Relaxed structures: Cd3Zn4S7

One point defect at a time was put into Cd3Zn4S7: S vacancy (site 4 of 7); Zn vacancy (site 2 of 4). The perfect cell has 28 atoms. Its lattice was held, and the atoms relaxed.

Cd3Zn4S7 (Cm), relaxed in r2SCAN+D3(BJ):
{"group": "Cm", "cell": {"a": 12.982, "b": 3.911, "c": 11.944, "beta": 95.98}, "sites": [["Cd", "2a", 0.2131, 0.5, 0.8585], ["Cd", "2a", 0.4317, 0, 0.6998], ["Cd", "2a", 0.4951, 0.5, 0.0172], ["S", "2a", 0.0259, 0.5, 0.8941], ["S", "2a", 0.1103, 0, 0.1999], ["S", "2a", 0.1877, 0.5, 0.4613], ["S", "2a", 0.2442, 0, 0.7341], ["S", "2a", 0.3076, 0.5, 0.0548], ["S", "2a", 0.3959, 0, 0.3202], ["S", "2a", 0.4743, 0.5, 0.5815], ["Zn", "2a", 0.0736, 0.5, 0.2962], ["Zn", "2a", 0.1496, 0, 0.5582], ["Zn", "2a", 0.2812, 0, 0.1559], ["Zn", "2a", 0.3601, 0.5, 0.4183]]}

A neutral S vacancy (site 4 of 7) in Cd3Zn4S7 (Cm), 28-atom cell, relaxed in r2SCAN:
27
Lattice="6.5248 1.9654 -0.0181 0 7.8616 0 -1.2188 -3.9308 11.9436" pbc="T T T"
Cd 0.106 0.008 0.083
Cd -0.015 3.916 0.15
S 4.095 1.987 0.571
S 4.022 5.875 0.602
Zn 3.574 3.916 1.831
Zn 3.545 7.879 1.766
S 1.249 0.01 2.373
S 1.252 3.917 2.373
Zn 0.585 1.978 3.517
Zn 0.603 5.88 3.487
S 4.767 7.873 3.815
S 4.76 3.926 3.889
Zn 4.132 1.942 5.052
Zn 4.198 5.926 5.051
S 1.837 5.874 5.543
S 1.781 1.982 5.594
Zn 0.928 -0.033 6.311
Zn 1.143 3.981 6.857
S 5.315 1.854 7.081
S 5.331 6.037 7.087
Cd 4.759 3.958 8.394
Cd 4.19 -0.024 8.678
S 2.277 3.925 8.884
Cd 1.948 -1.58 10.055
Cd 1.982 1.547 10.051
S -0.556 -1.92 10.583
S -0.515 1.912 10.616

A neutral S vacancy (site 4 of 7) in Cd3Zn4S7 (Cm), 28-atom cell, relaxed in PBEsol (doubtful: it relaxed to a cell whose proportions differ from the given one's by over 8%):
27
Lattice="6.4827 1.9527 -0.0163 0 7.8109 0 -1.2081 -3.9054 11.833" pbc="T T T"
Cd -0.012 3.891 0.142
Cd 0.108 7.819 0.073
S 4.077 1.976 0.554
S 4.002 5.836 0.586
Zn 3.524 7.829 1.741
Zn 3.554 3.89 1.81
S 1.242 0.01 2.342
S 1.245 3.892 2.345
Zn 0.581 1.962 3.484
Zn 0.598 5.845 3.454
S 4.735 7.822 3.778
S 4.729 3.9 3.856
Zn 4.102 1.929 5.01
Zn 4.167 5.888 5.007
S 1.767 1.972 5.548
S 1.824 5.831 5.494
Zn 0.925 -0.035 6.277
Zn 1.134 3.953 6.797
S 5.269 1.836 7.032
S 5.291 6.002 7.035
Cd 4.725 3.933 8.32
Cd 4.164 -0.023 8.606
S 2.264 3.901 8.814
Cd 1.942 -1.564 9.96
Cd 1.977 1.537 9.955
S -0.544 -1.905 10.48
S -0.5 1.899 10.514

A neutral S vacancy (site 4 of 7) in Cd3Zn4S7 (Cm), 28-atom cell, relaxed in r2SCAN+D3(BJ):
27
Lattice="6.4911 1.9553 -0.0177 0 7.8213 0 -1.2121 -3.9107 11.882" pbc="T T T"
Cd 0.107 0.011 0.083
Cd -0.016 3.892 0.154
S 4.069 1.978 0.555
S 3.994 5.844 0.59
Zn 3.527 7.841 1.747
Zn 3.557 3.893 1.819
S 1.243 0.011 2.363
S 1.247 3.896 2.366
Zn 0.585 1.965 3.507
Zn 0.601 5.852 3.474
S 4.742 7.833 3.791
S 4.737 3.904 3.869
Zn 4.114 1.931 5.028
Zn 4.177 5.895 5.02
S 1.833 5.842 5.52
S 1.777 1.972 5.577
Zn 0.938 -0.035 6.308
Zn 1.14 3.96 6.825
S 5.303 6.01 7.05
S 5.29 1.841 7.053
Cd 4.734 3.941 8.354
Cd 4.153 -0.024 8.621
S 2.262 3.906 8.848
Cd 1.932 -1.558 9.986
Cd 1.972 1.53 9.986
S -0.559 -1.908 10.516
S -0.509 1.901 10.564

A neutral Zn vacancy (site 2 of 4) in Cd3Zn4S7 (Cm), 28-atom cell, spin-polarized, relaxed in r2SCAN:
27
Lattice="6.5248 1.9654 -0.0181 0 7.8616 0 -1.2188 -3.9308 11.9436" pbc="T T T"
Cd 6.466 1.959 0.243
Cd 6.454 5.916 0.263
S 3.95 1.954 0.635
S 3.937 5.895 0.642
Zn 3.461 3.922 1.867
Zn 3.419 7.862 1.888
S 1.166 -0.005 2.431
S 1.218 3.889 2.417
Zn 0.617 1.954 3.518
S 4.784 3.937 3.817
S 4.727 7.875 3.771
Zn 4.194 1.934 4.945
Zn 4.209 5.948 4.951
S 1.886 1.967 5.514
S 1.938 5.895 5.484
Zn 1.273 -0.037 6.605
Zn 1.297 3.968 6.615
S 5.48 1.966 6.92
S 5.499 5.911 6.923
Cd 4.788 3.94 8.331
Cd 4.783 0.007 8.35
S 2.284 -0.009 8.739
S 2.291 3.932 8.75
Cd 1.722 -1.964 10.248
Cd 1.727 1.957 10.244
S -0.767 -1.956 10.701
S -0.762 1.964 10.685

A neutral Zn vacancy (site 2 of 4) in Cd3Zn4S7 (Cm), 28-atom cell, spin-polarized, relaxed in PBEsol (doubtful):
27
Lattice="6.4827 1.9527 -0.0163 0 7.8109 0 -1.2081 -3.9054 11.833" pbc="T T T"
Cd 6.421 1.948 0.252
Cd 6.421 5.867 0.264
S 3.922 1.939 0.635
S 3.923 5.859 0.639
Zn 3.415 3.899 1.852
Zn 3.382 7.809 1.884
S 1.142 -0.052 2.422
S 1.189 3.911 2.407
Zn 0.619 1.943 3.448
S 4.728 7.819 3.735
S 4.756 3.913 3.782
Zn 4.167 1.919 4.896
Zn 4.158 5.91 4.921
S 1.9 5.864 5.387
S 1.875 1.955 5.452
Zn 1.282 -0.05 6.542
Zn 1.303 3.963 6.544
S 5.453 1.953 6.861
S 5.475 5.87 6.864
Cd 4.754 0.003 8.273
Cd 4.762 3.915 8.26
S 2.278 -0.001 8.67
S 2.287 3.907 8.674
Cd 1.717 -1.951 10.155
Cd 1.718 1.951 10.158
S -0.752 -1.951 10.603
S -0.752 1.951 10.592

A neutral Zn vacancy (site 2 of 4) in Cd3Zn4S7 (Cm), 28-atom cell, spin-polarized, relaxed in r2SCAN+D3(BJ):
27
Lattice="6.4911 1.9553 -0.0177 0 7.8213 0 -1.2121 -3.9107 11.882" pbc="T T T"
Cd 6.427 1.942 0.267
Cd 6.421 5.89 0.28
S 3.916 1.944 0.64
S 3.91 5.866 0.636
Zn 3.43 3.907 1.862
Zn 3.396 7.817 1.888
S 1.155 -0.035 2.448
S 1.2 3.902 2.434
Zn 0.62 1.944 3.491
S 4.742 7.834 3.739
S 4.764 3.916 3.794
Zn 4.183 1.919 4.912
Zn 4.191 5.923 4.915
S 1.922 5.868 5.418
S 1.888 1.955 5.481
Zn 1.272 -0.041 6.559
Zn 1.293 3.954 6.562
S 5.457 1.953 6.883
S 5.472 5.883 6.881
Cd 4.763 0.005 8.316
Cd 4.764 3.921 8.285
S 2.271 -0.012 8.688
S 2.274 3.916 8.694
Cd 1.71 -1.955 10.198
Cd 1.715 1.949 10.185
S -0.765 1.956 10.633
S -0.769 -1.95 10.663
